Relaxed structures: GeSnSTe

Hydrostatic pressure was applied to GeSnSTe. The atoms and the lattice relaxed at each pressure.

GeSnSTe (P4/mmm), unstable to distortion according to a learned potential, relaxed in LDA (VASP):
{"group": "P4/mmm", "cell": {"a": 4.172, "c": 5.746}, "sites": [["Ge", "1a", 0, 0, 0], ["S", "1c", 0.5, 0.5, 0], ["Sn", "1d", 0.5, 0.5, 0.5], ["Te", "1b", 0, 0, 0.5]]}

GeSnSTe (P4/mmm), unstable to distortion according to a learned potential, relaxed in SCAN (VASP):
{"group": "P4/mmm", "cell": {"a": 4.229, "c": 5.822}, "sites": [["Ge", "1a", 0, 0, 0], ["S", "1c", 0.5, 0.5, 0], ["Sn", "1d", 0.5, 0.5, 0.5], ["Te", "1b", 0, 0, 0.5]]}

GeSnSTe (P4/mmm), at 2 GPa, relaxed in r2SCAN (VASP):
{"group": "P4/mmm", "cell": {"a": 4.197, "c": 5.771}, "sites": [["Ge", "1a", 0, 0, 0], ["S", "1c", 0.5, 0.5, 0], ["Sn", "1d", 0.5, 0.5, 0.5], ["Te", "1b", 0, 0, 0.5]]}

GeSnSTe (P4/mmm), at 2 GPa, relaxed in PBEsol (GPAW):
{"group": "P4/mmm", "cell": {"a": 4.141, "c": 5.712}, "sites": [["Ge", "1a", 0, 0, 0], ["S", "1c", 0.5, 0.5, 0], ["Sn", "1d", 0.5, 0.5, 0.5], ["Te", "1b", 0, 0, 0.5]]}

GeSnSTe (P4/mmm), at 2 GPa, relaxed in LDA (VASP):
{"group": "P4/mmm", "cell": {"a": 4.127, "c": 5.69}, "sites": [["Ge", "1a", 0, 0, 0], ["S", "1c", 0.5, 0.5, 0], ["Sn", "1d", 0.5, 0.5, 0.5], ["Te", "1b", 0, 0, 0.5]]}

GeSnSTe (P4/mmm), at 2 GPa, relaxed in SCAN (VASP):
{"group": "P4/mmm", "cell": {"a": 4.178, "c": 5.758}, "sites": [["Ge", "1a", 0, 0, 0], ["S", "1c", 0.5, 0.5, 0], ["Sn", "1d", 0.5, 0.5, 0.5], ["Te", "1b", 0, 0, 0.5]]}

GeSnSTe (P4/mmm), at 4 GPa, relaxed in r2SCAN (VASP):
{"group": "P4/mmm", "cell": {"a": 4.153, "c": 5.717}, "sites": [["Ge", "1a", 0, 0, 0], ["S", "1c", 0.5, 0.5, 0], ["Sn", "1d", 0.5, 0.5, 0.5], ["Te", "1b", 0, 0, 0.5]]}

GeSnSTe (P4/mmm), at 4 GPa, relaxed in PBEsol (GPAW):
{"group": "P4/mmm", "cell": {"a": 4.1, "c": 5.66}, "sites": [["Ge", "1a", 0, 0, 0], ["S", "1c", 0.5, 0.5, 0], ["Sn", "1d", 0.5, 0.5, 0.5], ["Te", "1b", 0, 0, 0.5]]}

GeSnSTe (P4/mmm), at 4 GPa, relaxed in LDA (VASP):
{"group": "P4/mmm", "cell": {"a": 4.089, "c": 5.641}, "sites": [["Ge", "1a", 0, 0, 0], ["S", "1c", 0.5, 0.5, 0], ["Sn", "1d", 0.5, 0.5, 0.5], ["Te", "1b", 0, 0, 0.5]]}

GeSnSTe (P4/mmm), at 4 GPa, relaxed in SCAN (VASP):
{"group": "P4/mmm", "cell": {"a": 4.136, "c": 5.703}, "sites": [["Ge", "1a", 0, 0, 0], ["S", "1c", 0.5, 0.5, 0], ["Sn", "1d", 0.5, 0.5, 0.5], ["Te", "1b", 0, 0, 0.5]]}

GeSnSTe (P4/mmm), at 6 GPa, relaxed in r2SCAN (VASP):
{"group": "P4/mmm", "cell": {"a": 4.114, "c": 5.667}, "sites": [["Ge", "1a", 0, 0, 0], ["S", "1c", 0.5, 0.5, 0], ["Sn", "1d", 0.5, 0.5, 0.5], ["Te", "1b", 0, 0, 0.5]]}

GeSnSTe (P4/mmm), at 6 GPa, relaxed in PBEsol (GPAW):
{"group": "P4/mmm", "cell": {"a": 4.064, "c": 5.613}, "sites": [["Ge", "1a", 0, 0, 0], ["S", "1c", 0.5, 0.5, 0], ["Sn", "1d", 0.5, 0.5, 0.5], ["Te", "1b", 0, 0, 0.5]]}

GeSnSTe (P4/mmm), at 6 GPa, relaxed in LDA (VASP):
{"group": "P4/mmm", "cell": {"a": 4.055, "c": 5.596}, "sites": [["Ge", "1a", 0, 0, 0], ["S", "1c", 0.5, 0.5, 0], ["Sn", "1d", 0.5, 0.5, 0.5], ["Te", "1b", 0, 0, 0.5]]}

GeSnSTe (P4/mmm), at 6 GPa, relaxed in SCAN (VASP):
{"group": "P4/mmm", "cell": {"a": 4.099, "c": 5.655}, "sites": [["Ge", "1a", 0, 0, 0], ["S", "1c", 0.5, 0.5, 0], ["Sn", "1d", 0.5, 0.5, 0.5], ["Te", "1b", 0, 0, 0.5]]}
